Relaxed structures: InN

In InN, a fraction x of the In atoms was replaced by Al. Every composition used one cell of 16 atoms with 8 of these sites, and the atoms and the lattice relaxed.

AlIn3N4 (P63mc), relaxed in r2SCAN (VASP):
{"group": "P6_3mc", "cell": {"a": 6.855, "c": 5.558}, "sites": [["Al", "2b", "1/3", "2/3", 0.4996], ["In", "6c", 0.1701, 0.3402, 0.9979], ["N", "2b", "1/3", "2/3", 0.8376], ["N", "6c", 0.1806, 0.3611, 0.3895]]}

Al7InN8 (P3m1), relaxed in r2SCAN (VASP):
{"group": "P3m1", "cell": {"a": 6.318, "c": 5.078}, "sites": [["Al", "1c", "2/3", "1/3", 0.4944], ["Al", "3d", 0.0009, 0.5005, 0.9958], ["Al", "3d", 0.1703, 0.3406, 0.4992], ["In", "1a", 0, 0, 0.9985], ["N", "1a", 0, 0, 0.4217], ["N", "1c", "2/3", "1/3", 0.8752], ["N", "3d", 0.181, 0.362, 0.8686], ["N", "3d", 0.5006, 0.0013, 0.3728]]}

Al7InN8 (P3m1), relaxed in PBEsol (Quantum ESPRESSO):
{"group": "P3m1", "cell": {"a": 6.327, "c": 5.086}, "sites": [["Al", "1b", "1/3", "2/3", 0.4945], ["Al", "3d", 0.1665, 0.3329, 0.996], ["Al", "3d", 0.3262, 0.1631, 0.4987], ["In", "1c", "2/3", "1/3", 0.999], ["N", "1b", "1/3", "2/3", 0.8754], ["N", "1c", "2/3", "1/3", 0.4208], ["N", "3d", 0.1674, 0.3347, 0.373], ["N", "3d", 0.3053, 0.1526, 0.8688]]}
